Orthorhombic Pb2MnO3 from first principles

This crystal was derived from Pb2CuO3 (Immm; itself made from Ba2CuO3 by substitution) by replacing Cu by Fe, then replacing Fe by Mn.

How was it computed?
We optimised the atoms and lattice with plane-wave PBE in VASP, keeping the symmetry. For comparison we relaxed it with the machine-learned potential SevenNet-0.

Computing times, on virtual CPUs of a shared server
Method | k-points | One run
PBE (VASP) | 10×10×10 | 3.1 min on 12 CPUs
SevenNet-0 | n/a | under 1 s on 1 CPU
One run is the wall time to compute the 6-atom cell from scratch, at fixed geometry with those k-points, plus any analysis of its bands, orbitals and charges, which differs between methods.

A machine-learned potential finds that this structure, once disturbed, distorts and gains at least 114 meV per atom. The density of states is a broadened average over interpolated bands, and can be 20% or more from the value at the Fermi level itself. PBE often misses the gap of magnetic compounds like this one. The formation energy's elemental references include antiferromagnetic fcc Mn. The spins were started parallel, and another order may lie lower.

Where are the atoms?
data_Pb2MnO3
_symmetry_space_group_name_H-M 'Immm'
_symmetry_Int_Tables_number 71
_cell_length_a 3.693
_cell_length_b 3.906
_cell_length_c 13.274
_cell_angle_alpha 90
_cell_angle_beta 90
_cell_angle_gamma 90
loop_
_atom_site_label
_atom_site_fract_x
_atom_site_fract_y
_atom_site_fract_z
O1 0 0 0
O2 0 0.5 0.1453
Mn1 0 0.5 0
Pb1 0.5 0 0.1469

What is known of its stability?
At 0 K, SevenNet-0 finds it unstable, with imaginary vibration at the zone centre (down to 128i cm⁻¹).

What does the calculation predict?
Formation energy (eV/atom): PBE gives −1.118
Spin moment per atom (μB): PBE gives 0.58
Volume per atom (Å³): PBE gives 15.96, SevenNet-0 gives 16.59
Density of states at E_F (states/eV per atom): PBE gives 0.20

It has no band gap in PBE.